Relaxed structures: LiBC

Films of LiBC with (11-20) faces were cut to different thicknesses. Each has the bulk's composition, and bare surfaces. The in-plane lattice was held at the bulk's, and all atoms relaxed.

The (11-20) surface of LiBC (P63/mmc), 4.1 Å film, relaxed in PBE (Quantum ESPRESSO):
18
Lattice="7.0249 0 0 0 4.757 0 0 0 15.7486" pbc="T T F"
Li 0 2.379 6.027
Li 3.512 2.379 6.027
C 1.756 1.164 6.443
C 5.269 3.593 6.443
B 5.269 0.202 6.797
B 1.756 4.555 6.797
Li 0 0 7.874
Li 3.512 0 7.874
C 5.269 1.272 7.874
B 1.756 1.877 7.874
B 5.269 2.88 7.874
C 1.756 3.485 7.874
B 5.269 0.202 8.952
B 1.756 4.555 8.952
C 1.756 1.164 9.305
C 5.269 3.593 9.305
Li 0 2.379 9.722
Li 3.512 2.379 9.722

The (11-20) surface of LiBC (P63/mmc), 5.5 Å film, relaxed in PBE (Quantum ESPRESSO):
24
Lattice="7.0249 0 0 0 4.757 0 0 0 17.1229" pbc="T T F"
Li 0 2.379 6.121
Li 3.512 2.379 6.121
C 1.756 1 6.462
C 5.269 3.757 6.462
B 5.269 0.36 6.816
B 1.756 4.397 6.816
B 1.756 1.774 7.809
B 5.269 2.983 7.809
C 5.269 1.408 7.873
C 1.756 3.349 7.873
Li 0 0 7.965
Li 3.512 0 7.965
C 1.756 0.971 9.25
Li 0 2.379 9.158
Li 3.512 2.379 9.158
C 5.269 3.786 9.25
B 5.269 0.605 9.314
B 1.756 4.152 9.314
B 1.756 2.018 10.307
B 5.269 2.739 10.307
C 5.269 1.379 10.661
C 1.756 3.378 10.661
Li 0 0 11.001
Li 3.512 0 11.001

The (11-20) surface of LiBC (P63/mmc), 6.9 Å film, relaxed in PBE (Quantum ESPRESSO):
30
Lattice="7.0249 0 0 0 4.757 0 0 0 18.4971" pbc="T T F"
Li 0 2.379 6.144
Li 3.512 2.379 6.144
C 1.756 0.943 6.469
C 5.269 3.814 6.469
B 5.269 0.419 6.809
B 1.756 4.338 6.809
B 1.756 1.699 7.842
B 5.269 3.058 7.842
Li 0 0 7.913
Li 3.512 0 7.913
C 5.269 1.477 7.868
C 1.756 3.28 7.868
B 5.269 0.651 9.249
C 1.756 0.922 9.249
Li 0 2.379 9.249
Li 3.512 2.379 9.249
C 5.269 3.835 9.249
B 1.756 4.106 9.249
Li 0 0 10.584
Li 3.512 0 10.584
C 5.269 1.477 10.629
C 1.756 3.28 10.629
B 1.756 1.699 10.655
B 5.269 3.058 10.655
B 5.269 0.419 11.688
B 1.756 4.338 11.688
C 1.756 0.943 12.029
C 5.269 3.814 12.029
Li 0 2.379 12.353
Li 3.512 2.379 12.353

The (11-20) surface of LiBC (P63/mmc), 8.2 Å film, relaxed in PBE (Quantum ESPRESSO):
36
Lattice="7.0249 0 0 0 4.757 0 0 0 19.8714" pbc="T T F"
Li 0 2.379 6.152
Li 3.512 2.379 6.152
C 1.756 0.919 6.476
C 5.269 3.838 6.476
B 5.269 0.444 6.809
B 1.756 4.313 6.809
B 1.756 1.68 7.841
B 5.269 3.077 7.841
Li 0 0 7.922
Li 3.512 0 7.922
C 5.269 1.499 7.869
C 1.756 3.258 7.869
C 1.756 0.889 9.248
Li 0 2.379 9.214
Li 3.512 2.379 9.214
C 5.269 3.868 9.248
B 5.269 0.685 9.266
B 1.756 4.072 9.266
C 5.269 1.489 10.624
B 1.756 1.693 10.605
B 5.269 3.064 10.605
C 1.756 3.268 10.624
Li 0 0 10.657
Li 3.512 0 10.657
Li 0 2.379 11.95
Li 3.512 2.379 11.95
B 5.269 0.699 12.03
C 1.756 0.88 12.002
C 5.269 3.877 12.002
B 1.756 4.058 12.03
B 1.756 1.934 13.062
B 5.269 2.823 13.062
C 5.269 1.46 13.396
C 1.756 3.297 13.396
Li 0 0 13.72
Li 3.512 0 13.72
